Relaxed structures: Pb2ZnF6

Hydrostatic pressure was applied to Pb2ZnF6. The atoms and the lattice relaxed at each pressure.

Pb2ZnF6 (I4/mmm), at 2.5 GPa, relaxed in rVV10:
{"group": "I4/mmm", "cell": {"a": 4.0, "c": 15.496}, "sites": [["F", "4c", 0, 0.5, 0], ["F", "4d", 0, 0.5, 0.25], ["F", "4e", 0, 0, 0.3703], ["Pb", "4e", 0, 0, 0.1535], ["Zn", "2b", 0, 0, 0.5]]}

Pb2ZnF6 (I4/mmm), at 5 GPa, relaxed in rVV10:
{"group": "I4/mmm", "cell": {"a": 3.979, "c": 15.229}, "sites": [["F", "4c", 0, 0.5, 0], ["F", "4d", 0, 0.5, 0.25], ["F", "4e", 0, 0, 0.369], ["Pb", "4e", 0, 0, 0.1527], ["Zn", "2b", 0, 0, 0.5]]}

Pb2ZnF6 (I4/mmm), at 7.5 GPa, relaxed in rVV10:
{"group": "I4/mmm", "cell": {"a": 3.961, "c": 14.994}, "sites": [["F", "4c", 0, 0.5, 0], ["F", "4d", 0, 0.5, 0.25], ["F", "4e", 0, 0, 0.3678], ["Pb", "4e", 0, 0, 0.152], ["Zn", "2b", 0, 0, 0.5]]}
